Relaxed structures: PdNiInSb

The outermost plane of In on both faces of a (100) film of PdNiInSb was replaced by Ga, Sn or Au. The film has 16 atoms in its cell. They relaxed, at the in-plane lattice that an earlier step gave it.

A (100) film of PdNiInSb, about 7 Å thick (on the ordered crystal's own axes), relaxed in PBEsol:
16
Lattice="6.2915 0 0 0 6.2087 0 0 0 18.4698" pbc="T T F"
Sb 5.887 2.549 6.303
Pd 5.036 5.042 6.578
In 2.851 0.284 6.697
Ni 1.391 4.262 6.826
Ni 4.801 1.267 8.231
Pd 1.453 1.99 8.227
In 3.473 3.679 8.258
Sb 0.371 5.762 8.428
Sb 5.92 2.657 10.042
In 2.819 0.575 10.212
Ni 1.491 4.371 10.239
Pd 4.839 5.094 10.242
Ni 4.901 1.158 11.644
In 3.441 3.389 11.772
Pd 1.256 1.938 11.892
Sb 0.405 5.653 12.167

A (100) film of PdNiInSb, about 7 Å thick (on the ordered crystal's own axes), with Ga for the outermost In, relaxed in PBEsol:
16
Lattice="6.2915 0 0 0 6.2087 0 0 0 18.8664" pbc="T T F"
Sb 5.886 2.635 6.557
Pd 4.955 5.12 6.843
Ni 1.418 4.325 7.071
Ga 2.852 0.145 7.176
Pd 1.509 1.923 8.348
Ni 4.719 1.262 8.394
In 3.462 3.664 8.48
Sb 0.33 5.763 8.679
Sb 5.961 2.658 10.188
In 2.83 0.56 10.386
Ni 1.572 4.366 10.473
Pd 4.783 5.027 10.519
Ga 3.44 3.249 11.691
Ni 4.873 1.22 11.795
Pd 1.337 2.015 12.023
Sb 0.406 5.739 12.31

A (100) film of PdNiInSb, about 7 Å thick (on the ordered crystal's own axes), with Sn for the outermost In, relaxed in PBEsol:
16
Lattice="6.2915 0 0 0 6.2087 0 0 0 18.8664" pbc="T T F"
Sb 5.833 2.58 6.486
Pd 5.01 5.066 6.812
Sn 2.81 0.258 6.865
Ni 1.379 4.289 7.066
Pd 1.456 1.971 8.349
Ni 4.753 1.233 8.398
In 3.465 3.678 8.501
Sb 0.35 5.759 8.684
Sb 5.941 2.655 10.182
In 2.827 0.574 10.365
Ni 1.539 4.338 10.468
Pd 4.836 5.076 10.518
Ni 4.912 1.185 11.8
Sn 3.482 3.362 12.002
Pd 1.281 1.962 12.055
Sb 0.459 5.684 12.38

A (100) film of PdNiInSb, about 7 Å thick (on the ordered crystal's own axes), with Au for the outermost In, relaxed in PBEsol:
16
Lattice="6.2915 0 0 0 6.2087 0 0 0 18.8664" pbc="T T F"
Sb 0.367 2.701 6.319
Ni 1.789 4.492 7.119
Pd 5.465 4.977 7.125
In 3.717 2.952 7.229
Au 3.287 0.218 7.793
Ni 5.52 1.267 8.008
Pd 1.532 2.345 8.834
Sb 0.899 5.882 8.904
Sb 5.393 2.778 9.963
Pd 4.759 5.45 10.032
Ni 0.771 4.371 10.858
Au 3.005 3.322 11.073
In 2.574 6.056 11.637
Ni 4.502 1.388 11.747
Pd 0.826 1.872 11.741
Sb 5.924 5.806 12.548
